Crystal record: In3Sb3SeTe4S4 (Cm)

This crystal was derived from In3Sb3SeTe8 (Cm; itself made from Sb2Te3 by substitution) by replacing 50% of the Te by S in an ordered pattern.

The geometry is from PBE+D3(BJ) (VASP, 450 eV cutoff) under symmetry constraints. Values from the machine-learned potential MACE-MPA-0+D3(BJ) follow a separate relaxation.

Computing times, on virtual CPUs of a shared server
Method | k-points | One run
PBE+D3(BJ) (VASP) | 6×6×3 | 3.2 min on 6 CPUs
MS2 (VASP) | 6×6×3 | 6.7 min on 8 CPUs
MACE-MPA-0+D3(BJ) | n/a | under 1 s on 1 CPU
One run is the wall time to compute the 15-atom cell from scratch, at fixed geometry with those k-points, plus any analysis of its bands, orbitals and charges, which differs between methods.

The formation energy's elemental references include the S8 molecule.

The crystal is monoclinic (Cm). Its primitive cell in extended XYZ format, in Å:
15
Lattice="-0.7732 3.9598 0 -9.8404 -3.9768 -0.1012 4.8594 0.9488 9.5902" pbc="T T T"
Se -2.232 -0.436 3.275
In -1.474 1.768 1.806
In -1.205 1.82 7.705
In -4.556 -0.89 2.026
Sb -4.239 -0.828 7.852
Sb -8.263 0.442 1.587
Sb 2.52 0.492 7.644
Te -6.474 -1.264 5.848
Te 0.849 2.221 3.474
Te -3.918 1.29 0.103
Te -3.516 1.369 6.055
S -6.145 0.855 3.103
S -0.108 -0.021 0.161
S 0.324 0.063 6.409
S -1.842 -0.36 9.373

Formation energy (eV/atom): PBE+D3(BJ) gives −0.331, MACE-MPA-0+D3(BJ) gives −0.349
Volume per atom (Å³): PBE+D3(BJ) gives 26.74, MACE-MPA-0+D3(BJ) gives 27.06
Bulk modulus (GPa): MACE-MPA-0+D3(BJ) gives 32

At 0 K, MACE-MPA-0+D3(BJ) finds no imaginary vibration in a supercell of 60 atoms. Its PBE+D3(BJ) energy of mixing from In3Sb3SeTe8 and In3Sb3SeS8 in the Cm structure is +17 meV/atom.